Computed properties of AgCd2AlSe4 (I-42m)

AgCd2AlSe4 was modelled from AgCd2InSe4 (I-42m) by replacing In by Al.

How was it computed?
The geometry is from r2SCAN (our DFT code, 500 eV cutoff) under symmetry constraints. Single-point runs followed with the hybrid HSE06 (VASP).

Computing times, on virtual CPUs of a shared AMD EPYC server
Method | k-points | One run
r2SCAN (our DFT code) | 5×5×5 | 71 s on 1 CPU
rSCAN (VASP) | 5×5×5 | not given
OFR2 (VASP) | 5×5×5 | not given
HSE06 (VASP) | 3×3×3 | not given
One run is the wall time to compute the 8-atom cell from scratch, at fixed geometry with those k-points, plus any analysis of its bands, orbitals and charges, which differs between methods.

For the thermal conductivity, force constants were fitted to randomly displaced supercells, with k-meshes of their own, for the phonons' Boltzmann equation with three-phonon, four-phonon and isotope scattering. The crystal is perfect, ordered and at its 0 K volume, and conduction and scattering by electrons are left out. With r2SCAN or PBEsol, half of about 90 measured crystals came within a fifth and nine in ten within a factor of 2, not counting the softest and most anharmonic, for which no value is given. Heat that tunnels between modes is added, by Wigner's formula. A learned potential lacks long-range dipole forces, and is typically 10 to 25% from DFT.

What does the calculation predict?
Property | Method and value
Band gap (eV) | r2SCAN gives 1.30, HSE06 gives 1.84
Formation energy (eV/atom) | r2SCAN gives −0.754
Volume per atom (Å³) | r2SCAN gives 26.69
Mean lattice thermal conductivity at 300 K (W/(m K)) | r2SCAN gives 2.06

In r2SCAN the gap is direct; the valence edge is mainly Se p; the conduction edge is mainly Cd s and Se s. Local-orbital optB88-vdW in the program CP2K disagrees on the band gap, giving 0.70 eV. PBEsol in our DFT code disagrees on the band gap, giving 0.71 eV.

What is known of its stability?
At 0 K, r2SCAN finds no imaginary vibration at the zone centre.

Where are the atoms?
The crystal is tetragonal (I-42m). Its primitive cell in POSCAR format:
AgCd2AlSe4
1.0
-3.0375 3.0375 5.7863
3.0375 -3.0375 5.7863
3.0375 3.0375 -5.7863
Se Ag Cd Al
4 1 2 1
Direct
0.1526 0.6146 0
0.3854 0.3854 0.538
0.6146 0.1526 0
0.8474 0.8474 0.462
0 0 0
0.25 0.75 0.5
0.75 0.25 0.5
0.5 0.5 0